Computed properties of La3Cd2Sn4 (C2/m)

This crystal was derived from La3Au2Si4 (C2/m) by replacing Si by Sn, then replacing Au by Cd.

Method
We optimised the atoms and lattice with plane-wave r2SCAN, keeping the symmetry. For comparison we relaxed it with the hybrid HSE06, PBEsol and the hybrid HSEsol+SOC.

Computing times, on virtual CPUs of a shared AMD EPYC server
Method | k-points | One run
r2SCAN | 8×8×4 | 2.5 min on 1 CPU
PBEsol | 8×8×4 | 88 s on 1 CPU
r2SCAN+rVV10 | 8×8×4 | 47 s on 2 CPUs
HSE06 | 8×8×4 | 2.1 min on 12 CPUs
HSEsol+SOC | 8×8×4 | 5.7 min on 16 CPUs
One run is the wall time to compute the 9-atom cell from scratch, at fixed geometry with those k-points, plus any analysis of its bands, orbitals and charges, which differs between methods.

r2SCAN: This metal's shear constants change too much with the k-mesh or smearing to give. HSE06 tends to make a metal's bands too wide and its moments too large, so a GGA is often nearer to measurement. HSEsol+SOC tends to make a metal's bands too wide and its moments too large, so a GGA is often nearer to measurement. HSEsol is HSE06's screened hybrid on PBEsol in place of PBE. The density of states is a broadened average over interpolated bands, and can be 20% or more from the value at the Fermi level itself.

Structure
The crystal is monoclinic (C2/m). Its primitive cell in extended XYZ format, in Å:
9
Lattice="6.1226 -2.3717 -0.1937 6.1226 2.3717 -0.1937 -1.8338 0 9.125" pbc="T T T"
Sn 0.255 0 3.729
Sn 10.156 0 5.009
Sn 1.526 0 8.292
Sn 8.885 0 0.445
La 0 0 0
La 3.501 0 2.892
La 6.91 0 5.846
Cd 3.807 0 6.684
Cd 6.604 0 2.054

Properties
Formation energy (eV/atom): r2SCAN gives −0.670, HSE06 gives −0.676, PBEsol gives −0.624
Volume per atom (Å³): r2SCAN gives 29.26, HSE06 gives 28.85, PBEsol gives 27.74, HSEsol+SOC gives 27.84
Bulk modulus (GPa): r2SCAN gives 54, PBEsol gives 56
Density of states at E_F (states/eV per atom): r2SCAN gives 0.45, HSE06 gives 0.36, PBEsol gives 0.48, HSEsol+SOC gives 0.35
Shear modulus (GPa): PBEsol gives 27
Debye temperature from elasticity (K): PBEsol gives 209
Highest phonon at Γ (cm⁻¹): PBEsol gives 176

It has no band gap in r2SCAN. It has none in HSE06 or HSEsol+SOC either.

Stability
At 0 K, PBEsol finds no imaginary vibration at the zone centre.